Relaxed structures: LiScS2

In LiScS2, one S atom in 14 was replaced by P, Cl or Sb. All runs used one cell of 28 atoms, in which the atoms and the lattice relaxed.

P substituting for S in LiScS2 (R-3m), 1 in 14, relaxed in PBE (Quantum ESPRESSO):
{"group": "R3", "cell": {"a": 9.793, "c": 18.223}, "sites": [["Li", "3a", 0, 0, 0.1436], ["Li", "9b", 0.0468, 0.8084, 0.8093], ["Li", "9b", 0.1405, 0.4245, 0.1416], ["P", "3a", 0, 0, 0.3922], ["S", "3a", 0, 0, 0.8957], ["S", "9b", 0.047, 0.8107, 0.0565], ["S", "9b", 0.0477, 0.8097, 0.5626], ["S", "9b", 0.1427, 0.4302, 0.3897], ["S", "9b", 0.143, 0.4282, 0.8961], ["Sc", "3a", 0, 0, 0.6424], ["Sc", "9b", 0.0473, 0.8104, 0.3103], ["Sc", "9b", 0.1433, 0.4285, 0.6426]]}

Cl substituting for S in LiScS2 (R-3m), 1 in 14, relaxed in PBE (Quantum ESPRESSO):
{"group": "R3", "cell": {"a": 9.764, "c": 18.276}, "sites": [["Cl", "3a", 0, 0, 0.8188], ["Li", "3a", 0, 0, 0.5709], ["Li", "9b", 0.0465, 0.8111, 0.2375], ["Li", "9b", 0.1281, 0.4095, 0.5758], ["S", "3a", 0, 0, 0.324], ["S", "9b", 0.0475, 0.8075, 0.4854], ["S", "9b", 0.0498, 0.8133, 0.989], ["S", "9b", 0.1426, 0.4263, 0.8188], ["S", "9b", 0.1458, 0.4308, 0.3252], ["Sc", "3a", 0, 0, 0.0726], ["Sc", "9b", 0.0506, 0.7997, 0.7345], ["Sc", "9b", 0.142, 0.4303, 0.0717]]}

Sb substituting for S in LiScS2 (R-3m), 1 in 14, spin-polarized, relaxed in PBE (Quantum ESPRESSO):
{"group": "R3", "cell": {"a": 9.901, "c": 18.311}, "sites": [["Li", "3a", 0, 0, 0.5719], ["Li", "9b", 0.0416, 0.8073, 0.2367], ["Li", "9b", 0.111, 0.3893, 0.5705], ["S", "3a", 0, 0, 0.3237], ["S", "9b", 0.0438, 0.8111, 0.4839], ["S", "9b", 0.0515, 0.8119, 0.9906], ["S", "9b", 0.1431, 0.4341, 0.8164], ["S", "9b", 0.1475, 0.4311, 0.3273], ["Sb", "3a", 0, 0, 0.8358], ["Sc", "3a", 0, 0, 0.0694], ["Sc", "9b", 0.0496, 0.8012, 0.7374], ["Sc", "9b", 0.1435, 0.4299, 0.0704]]}
